Relaxed structures: Al6C3N2

In Al6C3N2, one C atom in 9 (4-fold site) was replaced by H or Br. All runs used one cell of 33 atoms, in which the atoms and the lattice relaxed.

Al6C3N2 (R-3m), relaxed in PBEsol (VASP):
{"group": "R-3m", "cell": {"a": 3.259, "c": 40.317}, "sites": [["Al", "6c", 0, 0, 0.1913], ["Al", "6c", 0, 0, 0.3106], ["Al", "6c", 0, 0, 0.4128], ["C", "3b", 0, 0, 0.5], ["C", "6c", 0, 0, 0.365], ["N", "6c", 0, 0, 0.2365]]}

H substituting for C (4-fold site) in Al6C3N2 (R-3m), 1 in 9, relaxed in PBEsol (VASP):
33
Lattice="-0.0002 5.5742 0.0128 4.83 2.7869 -0.0153 -1.5484 -0.9606 -13.6766" pbc="T T T"
C -1.544 4.611 -13.642
Al 3.287 5.489 -12.759
Al 1.646 2.769 -12.721
Al 0.118 5.567 -12.745
N 3.286 5.481 -10.909
N 0.121 5.574 -10.897
N 1.68 2.752 -10.841
Al 3.34 7.372 -10.531
Al 0.061 1.826 -10.139
Al 1.674 4.616 -10.139
H 3.664 7.194 -8.962
C -0.023 1.858 -8.134
C 1.6 4.66 -8.134
Al -0.129 -0.061 -7.651
Al 1.671 2.748 -7.589
Al 3.205 5.716 -7.649
Al -0.024 1.859 -5.794
Al 1.597 4.662 -5.796
Al 3.195 1.869 -5.673
C -0.004 0.01 -5.465
C 3.207 5.568 -5.456
C 1.57 2.807 -5.449
Al 0.005 0.009 -3.499
Al 1.584 2.801 -3.486
Al 3.213 5.564 -3.488
N 3.217 1.865 -2.873
N -0.007 1.854 -2.835
N 1.6 4.652 -2.834
Al -0.003 1.84 -0.984
Al 3.235 1.87 -1.013
Al 1.607 4.648 -0.982
C 1.622 2.786 -0.046
C 3.227 5.567 -0.046

H substituting for C (4-fold site) in Al6C3N2 (R-3m), 1 in 9, relaxed in HSE06 (VASP) (doubtful: this method may have relaxed the cell to another structure than the given one):
33
Lattice="0.0043 5.5493 -0.0179 4.8186 2.7785 -0.0253 -1.5601 -0.8824 -13.7208" pbc="T T T"
C -1.549 -0.877 -13.71
Al 1.636 2.845 -12.785
Al 0.118 5.627 -12.82
Al 3.278 5.558 -12.805
N 0.145 5.625 -10.981
N 1.673 2.827 -10.922
N 3.296 5.567 -10.945
Al 3.339 7.463 -10.603
Al 0.074 1.89 -10.185
Al 1.683 4.666 -10.199
H 3.523 7.523 -9.034
C -0.022 1.854 -8.183
C 1.594 4.624 -8.195
Al -0.128 -0.063 -7.71
Al 1.652 2.729 -7.627
Al 3.188 5.641 -7.649
Al -0.023 1.842 -5.796
Al 1.577 4.636 -5.814
Al 3.184 1.854 -5.722
C -0.018 0.005 -5.472
C 1.565 2.789 -5.479
C 3.191 5.535 -5.492
Al -0.012 0.014 -3.511
Al 1.575 2.793 -3.517
Al 3.195 5.548 -3.531
N -0.017 1.858 -2.857
N 3.196 1.867 -2.888
N 1.586 4.641 -2.869
Al 0.004 1.846 -1.01
Al 3.232 1.868 -1.034
Al 1.605 4.634 -1.021
C 1.623 2.785 -0.06
C 3.232 5.558 -0.075

Br substituting for C (4-fold site) in Al6C3N2 (R-3m), 1 in 9, relaxed in PBEsol (VASP):
33
Lattice="-0.0099 5.7215 -0.0046 4.9402 2.8522 -0.0092 -1.6277 -0.9398 -13.6232" pbc="T T T"
C 3.283 1.895 -13.119
Al 0.132 0.076 -12.78
Al 1.521 2.949 -12.779
Al 3.304 5.564 -12.784
Al 3.287 1.898 -11.015
N 0.077 0.044 -10.909
N 1.561 2.907 -10.904
N 3.288 5.62 -10.908
Al -0.004 1.903 -10.194
Al 1.636 4.767 -10.198
Br 3.303 1.907 -8.385
C 0.001 1.901 -8.216
C 1.637 4.772 -8.22
Al 1.296 3.066 -7.481
Al 3.293 5.31 -7.485
Al 0.365 0.211 -7.449
C 1.657 2.866 -5.482
C 3.301 5.723 -5.487
C 0.023 0.013 -5.402
Al 3.314 1.913 -5.449
Al 0.008 1.915 -5.26
Al 1.653 4.771 -5.265
Al 1.691 2.855 -3.432
Al 3.308 5.758 -3.437
Al 0.008 0.005 -3.251
N 0.014 2.028 -3.07
N 1.754 4.72 -3.074
N 3.238 1.869 -2.998
Al 0.014 1.674 -1.12
Al 3.508 2.025 -1.069
Al 1.447 4.897 -1.125
C 1.634 2.855 -0.213
C 3.279 5.709 -0.217

Br substituting for C (4-fold site) in Al6C3N2 (R-3m), 1 in 9, relaxed in r2SCAN (VASP):
33
Lattice="-0.0036 5.7121 -0.0012 4.9414 2.8529 -0.0025 -1.6419 -0.948 -13.5782" pbc="T T T"
C 3.285 1.896 -13.06
Al 0.123 0.071 -12.741
Al 1.52 2.932 -12.74
Al 3.296 5.562 -12.741
Al 3.288 1.898 -10.972
N 0.077 0.044 -10.875
N 1.559 2.902 -10.87
N 3.289 5.611 -10.871
Al -0.005 1.899 -10.157
Al 1.638 4.759 -10.158
Br 3.298 1.904 -8.353
C -0.002 1.897 -8.177
C 1.638 4.762 -8.178
Al 1.302 3.053 -7.455
Al 3.292 5.313 -7.456
Al 0.347 0.2 -7.43
C 1.65 2.86 -5.458
C 3.298 5.711 -5.459
C 0.014 0.008 -5.382
Al 3.307 1.909 -5.36
Al 0.004 1.906 -5.253
Al 1.649 4.763 -5.254
Al 1.669 2.853 -3.422
Al 3.302 5.731 -3.423
Al 0.002 0.001 -3.232
N 3.217 1.857 -3.019
N 0.007 2.023 -3.048
N 1.752 4.707 -3.049
Al 0.009 1.654 -1.109
Al 3.506 2.024 -1.084
Al 1.433 4.893 -1.11
C 1.641 2.855 -0.204
C 3.29 5.706 -0.206

Br substituting for C (4-fold site) in Al6C3N2 (R-3m), 1 in 9, relaxed in TM (VASP):
33
Lattice="-0.0065 5.7006 -0.0026 4.9271 2.8447 -0.0051 -1.6318 -0.9421 -13.5679" pbc="T T T"
C 3.274 1.89 -13.064
Al 0.134 0.077 -12.733
Al 1.507 2.936 -12.732
Al 3.29 5.538 -12.734
Al 3.277 1.892 -10.973
N 0.076 0.044 -10.864
N 1.554 2.896 -10.859
N 3.278 5.599 -10.862
Al -0.006 1.894 -10.152
Al 1.631 4.749 -10.155
Br 3.291 1.9 -8.348
C -0.002 1.892 -8.181
C 1.631 4.753 -8.184
Al 0.359 0.207 -7.41
Al 1.289 3.053 -7.442
Al 3.282 5.29 -7.444
C 1.649 2.854 -5.456
C 3.29 5.702 -5.458
C 0.017 0.01 -5.376
Al 3.301 1.906 -5.395
Al 0.005 1.906 -5.239
Al 1.647 4.752 -5.241
Al 1.676 2.845 -3.416
Al 3.295 5.73 -3.419
Al 0.005 0.003 -3.237
N 1.747 4.7 -3.052
N 3.22 1.859 -2.997
N 0.01 2.019 -3.049
Al 0.011 1.653 -1.107
Al 3.499 2.02 -1.069
Al 1.431 4.884 -1.11
C 1.634 2.848 -0.22
C 3.277 5.692 -0.222

Br substituting for C (4-fold site) in Al6C3N2 (R-3m), 1 in 9, relaxed in HSE06 (VASP):
33
Lattice="-0.0252 5.7107 -0.0137 4.9078 2.8335 -0.0275 -1.5793 -0.9118 -13.6486" pbc="T T T"
C 3.278 1.892 -13.126
Al 0.141 0.082 -12.808
Al 1.536 2.933 -12.794
Al 3.283 5.574 -12.808
Al 3.286 1.897 -11.045
N 0.098 0.057 -10.933
N 1.56 2.906 -10.927
N 3.271 5.609 -10.941
Al 0.007 1.907 -10.212
Al 1.629 4.764 -10.226
Br 3.297 1.903 -8.406
C 0.013 1.905 -8.234
C 1.631 4.77 -8.247
Al 0.383 0.221 -7.476
Al 1.301 3.07 -7.513
Al 3.284 5.302 -7.527
Al 3.315 1.914 -5.479
C 1.666 2.873 -5.515
C 3.296 5.718 -5.529
C 0.048 0.028 -5.423
Al 0.026 1.921 -5.284
Al 1.651 4.773 -5.297
Al 1.707 2.863 -3.475
Al 3.308 5.758 -3.489
Al 0.031 0.018 -3.246
N 0.042 2.044 -3.097
N 1.765 4.725 -3.11
N 3.233 1.866 -3.034
Al 1.463 4.795 -1.153
Al -0.049 1.746 -1.139
Al 3.581 2.067 -1.099
C 1.593 2.82 -0.196
C 3.213 5.68 -0.209
